Relaxed structures: CaMgV4O10

In CaMgV4O10, every V atom was replaced by Ti, Mn, Ta or W. Each began in the structure of CaMgV4O10, and the atoms and the lattice relaxed within its symmetry.

CaMgV4O10 (Amm2), spin-polarized, relaxed in r2SCAN:
{"group": "Amm2", "cell": {"a": 11.138, "b": 3.694, "c": 10.439}, "sites": [["Ca", "2b", 0.5, 0, 0.1045], ["Mg", "2a", 0, 0, 0.8924], ["O", "2a", 0, 0, 0.305], ["O", "2b", 0.5, 0, 0.7198], ["O", "4c", 0.1191, 0, 0.0461], ["O", "4c", 0.167, 0, 0.7604], ["O", "4c", 0.3186, 0, 0.2353], ["O", "4c", 0.3596, 0, 0.9506], ["V", "4c", 0.1468, 0, 0.1992], ["V", "4c", 0.3394, 0, 0.7975]]}

CaMgTi4O10 (Amm2), unstable to distortion according to a learned potential, relaxed in PBEsol:
{"group": "Amm2", "cell": {"a": 11.384, "b": 3.722, "c": 10.429}, "sites": [["Ca", "2b", 0.5, 0, 0.0987], ["Mg", "2a", 0, 0, 0.9015], ["O", "2a", 0, 0, 0.3028], ["O", "2b", 0.5, 0, 0.7186], ["O", "4c", 0.1181, 0, 0.0452], ["O", "4c", 0.1684, 0, 0.76], ["O", "4c", 0.3214, 0, 0.2351], ["O", "4c", 0.363, 0, 0.952], ["Ti", "4c", 0.1476, 0, 0.203], ["Ti", "4c", 0.3422, 0, 0.7939]]}

CaMgMn4O10 (Amm2), spin-polarized, not the ground state, unstable to distortion according to a learned potential, relaxed in PBEsol:
{"group": "Amm2", "cell": {"a": 11.228, "b": 3.639, "c": 10.008}, "sites": [["Ca", "2b", 0.5, 0, 0.0824], ["Mg", "2a", 0, 0, 0.9163], ["Mn", "4c", 0.1487, 0, 0.2235], ["Mn", "4c", 0.3411, 0, 0.7732], ["O", "2a", 0, 0, 0.3092], ["O", "2b", 0.5, 0, 0.7139], ["O", "4c", 0.1226, 0, 0.0604], ["O", "4c", 0.1666, 0, 0.7697], ["O", "4c", 0.3226, 0, 0.2258], ["O", "4c", 0.3581, 0, 0.9365]]}

CaMgMn4O10 (Amm2), spin-polarized, not the ground state, unstable to distortion according to a learned potential, relaxed in HSE06:
{"group": "Amm2", "cell": {"a": 11.214, "b": 3.655, "c": 10.098}, "sites": [["Ca", "2b", 0.5, 0, 0.0766], ["Mg", "2a", 0, 0, 0.9251], ["Mn", "4c", 0.1482, 0, 0.226], ["Mn", "4c", 0.3415, 0, 0.7707], ["O", "2a", 0, 0, 0.3137], ["O", "2b", 0.5, 0, 0.7087], ["O", "4c", 0.1234, 0, 0.0643], ["O", "4c", 0.1687, 0, 0.7679], ["O", "4c", 0.3213, 0, 0.2269], ["O", "4c", 0.3587, 0, 0.9321]]}

CaMgTa4O10 (Amm2), unstable to distortion according to a learned potential, relaxed in PBEsol:
{"group": "Amm2", "cell": {"a": 11.545, "b": 3.882, "c": 10.59}, "sites": [["Ca", "2b", 0.5, 0, 0.0754], ["Mg", "2a", 0, 0, 0.9135], ["O", "2a", 0, 0, 0.3241], ["O", "2b", 0.5, 0, 0.6862], ["O", "4c", 0.115, 0, 0.061], ["O", "4c", 0.1498, 0, 0.7924], ["O", "4c", 0.3401, 0, 0.2217], ["O", "4c", 0.3601, 0, 0.9348], ["Ta", "4c", 0.1547, 0, 0.2219], ["Ta", "4c", 0.3356, 0, 0.7686]]}

CaMgTa4O10 (Amm2), unstable to distortion according to a learned potential, relaxed in HSE06:
{"group": "Amm2", "cell": {"a": 11.521, "b": 3.896, "c": 10.652}, "sites": [["Ca", "2b", 0.5, 0, 0.0758], ["Mg", "2a", 0, 0, 0.9123], ["O", "2a", 0, 0, 0.3219], ["O", "2b", 0.5, 0, 0.6865], ["O", "4c", 0.1153, 0, 0.0595], ["O", "4c", 0.1513, 0, 0.7914], ["O", "4c", 0.3409, 0, 0.2274], ["O", "4c", 0.3605, 0, 0.9343], ["Ta", "4c", 0.1544, 0, 0.219], ["Ta", "4c", 0.3352, 0, 0.7701]]}

CaMgW4O10 (Amm2), relaxed in r2SCAN:
{"group": "Amm2", "cell": {"a": 10.069, "b": 3.795, "c": 10.447}, "sites": [["Ca", "2b", 0.5, 0, 0.1882], ["Mg", "2a", 0, 0, 0.8078], ["O", "2a", 0, 0, 0.2666], ["O", "2b", 0.5, 0, 0.8222], ["O", "4c", 0.1274, 0, 0.9432], ["O", "4c", 0.1717, 0, 0.6777], ["O", "4c", 0.2904, 0, 0.3145], ["O", "4c", 0.3422, 0, 0.0373], ["W", "4c", 0.1343, 0, 0.1234], ["W", "4c", 0.3069, 0, 0.8615]]}

CaMgW4O10 (Amm2), relaxed in PBEsol:
{"group": "Amm2", "cell": {"a": 9.938, "b": 3.847, "c": 10.303}, "sites": [["Ca", "2b", 0.5, 0, 0.1895], ["Mg", "2a", 0, 0, 0.803], ["O", "2a", 0, 0, 0.2668], ["O", "2b", 0.5, 0, 0.8207], ["O", "4c", 0.1269, 0, 0.9423], ["O", "4c", 0.1753, 0, 0.6774], ["O", "4c", 0.2897, 0, 0.3177], ["O", "4c", 0.3393, 0, 0.039], ["W", "4c", 0.1403, 0, 0.1257], ["W", "4c", 0.3053, 0, 0.8579]]}

CaMgW4O10 (Amm2), relaxed in HSE06:
{"group": "Amm2", "cell": {"a": 10.042, "b": 3.774, "c": 10.472}, "sites": [["Ca", "2b", 0.5, 0, 0.187], ["Mg", "2a", 0, 0, 0.808], ["O", "2a", 0, 0, 0.2647], ["O", "2b", 0.5, 0, 0.8235], ["O", "4c", 0.1274, 0, 0.9435], ["O", "4c", 0.1715, 0, 0.6782], ["O", "4c", 0.2915, 0, 0.3159], ["O", "4c", 0.3421, 0, 0.0369], ["W", "4c", 0.1338, 0, 0.1221], ["W", "4c", 0.3078, 0, 0.8619]]}

CaMgW4O10 (Amm2), held on the lattice of CaMgV4O10, relaxed in r2SCAN:
{"group": "Amm2", "cell": {"a": 11.141, "b": 3.693, "c": 10.44}, "sites": [["Ca", "2b", 0.5, 0, 0.1846], ["Mg", "2a", 0, 0, 0.856], ["O", "2a", 0, 0, 0.2962], ["O", "2b", 0.5, 0, 0.7978], ["O", "4c", 0.1468, 0, 0.6717], ["O", "4c", 0.1635, 0, 0.9477], ["O", "4c", 0.3074, 0, 0.3083], ["O", "4c", 0.3785, 0, 0.018], ["W", "4c", 0.1023, 0, 0.1224], ["W", "4c", 0.3195, 0, 0.8645]]}

CaMgW4O10 (Amm2), held on the lattice of CaMgV4O10, relaxed in PBEsol:
{"group": "Amm2", "cell": {"a": 11.075, "b": 3.684, "c": 10.437}, "sites": [["Ca", "2b", 0.5, 0, 0.1858], ["Mg", "2a", 0, 0, 0.8539], ["O", "2a", 0, 0, 0.2931], ["O", "2b", 0.5, 0, 0.8088], ["O", "4c", 0.1472, 0, 0.669], ["O", "4c", 0.1648, 0, 0.9456], ["O", "4c", 0.3088, 0, 0.3083], ["O", "4c", 0.3771, 0, 0.0218], ["W", "4c", 0.1035, 0, 0.1201], ["W", "4c", 0.3223, 0, 0.8643]]}

CaMgW4O10 (Amm2), held on the lattice of CaMgV4O10, relaxed in HSE06:
{"group": "Amm2", "cell": {"a": 11.141, "b": 3.687, "c": 10.468}, "sites": [["Ca", "2b", 0.5, 0, 0.1857], ["Mg", "2a", 0, 0, 0.8548], ["O", "2a", 0, 0, 0.2937], ["O", "2b", 0.5, 0, 0.7927], ["O", "4c", 0.1455, 0, 0.6699], ["O", "4c", 0.1632, 0, 0.9475], ["O", "4c", 0.3091, 0, 0.3125], ["O", "4c", 0.3797, 0, 0.018], ["W", "4c", 0.1012, 0, 0.1211], ["W", "4c", 0.3199, 0, 0.8676]]}
